Relaxed structures: Pb5Se4Te

One point defect at a time was put into Pb5Se4Te: Pb vacancy (next to 2 Se and 4 Te); He interstitial. The perfect cell has 30 atoms. Its lattice was held, and the atoms relaxed.

A neutral Pb vacancy (next to 2 Se and 4 Te) in Pb5Se4Te (I4/mmm), 30-atom cell, relaxed in r2SCAN:
{"group": "Fmm2", "cell": {"a": 18.785, "b": 31.234, "c": 6.262}, "sites": [["Pb", "8c", 0, 0.1007, 0.4852], ["Pb", "8c", 0, 0.1994, 0.9992], ["Pb", "8d", 0.1633, 0, 0.5088], ["Pb", "16e", 0.1634, 0.1039, 0.9913], ["Pb", "16e", 0.1647, 0.1999, 0.495], ["Se", "8c", 0, 0.1064, 0.0144], ["Se", "8c", 0, 0.1977, 0.5093], ["Se", "16e", 0.1667, 0.0999, 0.5161], ["Se", "16e", 0.1676, 0.2018, 0.0134], ["Te", "4a", 0, 0, 0.3586], ["Te", "8d", 0.1658, 0, 0.0127]]}

A neutral Pb vacancy (next to 2 Se and 4 Te) in Pb5Se4Te (I4/mmm), 30-atom cell, relaxed in PBEsol:
{"group": "Fmm2", "cell": {"a": 18.545, "b": 30.842, "c": 6.182}, "sites": [["Pb", "8c", 0, 0.0996, 0.5109], ["Pb", "8c", 0, 0.1998, 0.9955], ["Pb", "8d", 0.1634, 0, 0.4884], ["Pb", "16e", 0.1637, 0.1037, 0.9984], ["Pb", "16e", 0.165, 0.1997, 0.4956], ["Se", "8c", 0, 0.1059, 0.9896], ["Se", "8c", 0, 0.1971, 0.4951], ["Se", "16e", 0.1669, 0.0999, 0.4894], ["Se", "16e", 0.1676, 0.2017, 0.9925], ["Te", "4a", 0, 0, 0.6755], ["Te", "8d", 0.1647, 0, 0.9851]]}

A neutral He interstitial in Pb5Se4Te (I4/mmm), 30-atom cell, relaxed in r2SCAN:
31
Lattice="4.4276 4.4276 0 4.4276 -8.8551 0 -2.2138 -2.2138 -15.6171" pbc="T T T"
Te 4.457 -8.789 -15.591
Te -0.029 -4.493 -15.591
Pb 2.214 -6.641 -15.516
Pb 6.653 -6.622 -15.434
Pb 2.202 -2.233 -15.434
Se 2.214 -6.641 -12.476
Se 6.639 -6.633 -12.468
Se 2.216 -2.222 -12.468
Pb 4.428 -8.829 -12.357
Pb 0 -4.453 -12.357
Pb 4.428 -4.428 -12.363
Se 4.411 -8.87 -9.367
Se 4.428 -4.428 -9.364
Se 4.444 0.014 -9.367
Pb 2.214 -6.641 -9.336
Pb 2.187 -2.233 -9.316
Pb 2.241 2.233 -9.316
Se 2.214 -6.641 -6.327
Se 6.624 -6.643 -6.311
Se 2.232 -2.212 -6.311
Pb 4.423 -8.839 -6.214
Pb 4.428 -4.428 -6.235
Pb 4.433 -0.016 -6.214
Se 4.288 -8.902 -3.274
Pb 6.689 -6.49 -3.26
Pb 2.166 -2.365 -3.26
Se 4.567 0.047 -3.274
Se 4.428 -4.428 -3.203
Pb 6.641 -2.214 -3.237
He 2.214 0 -1.791
Te 6.641 -2.214 -0.034

A neutral He interstitial in Pb5Se4Te (I4/mmm), 30-atom cell, relaxed in PBEsol:
31
Lattice="4.3711 4.3711 0 4.3711 -8.7423 0 -2.1856 -2.1856 -15.421" pbc="T T T"
Te 4.386 -8.692 -15.357
Pb 2.186 -6.557 -15.406
Te -0.015 -4.421 -15.357
Te 4.371 -4.371 -15.419
Pb 6.552 -6.547 -15.331
Pb 2.19 -2.195 -15.331
Se 2.186 -6.557 -12.312
Se 6.555 -6.55 -12.312
Se 2.187 -2.192 -12.312
Pb 4.37 -8.725 -12.21
Pb 0.001 -4.389 -12.21
Pb 4.371 -4.371 -12.229
Pb 2.186 -6.557 -9.26
Se 4.371 -4.371 -9.211
Pb 2.174 -2.191 -9.245
Se -0.003 -0.002 -9.204
Se 4.374 0.002 -9.204
Pb 2.197 2.191 -9.245
Pb 4.365 -8.732 -6.151
Se 2.186 -6.557 -6.223
Se 6.548 -6.555 -6.213
Pb 4.371 -4.371 -6.179
Se 2.194 -2.187 -6.213
Pb 4.377 -0.01 -6.151
Se 4.253 -8.779 -3.168
Pb 6.592 -6.443 -3.229
Pb 2.15 -2.299 -3.229
Pb 6.557 -2.186 -3.208
Se 4.489 0.037 -3.168
Se 4.371 -4.371 -3.114
He 2.186 0 -1.727
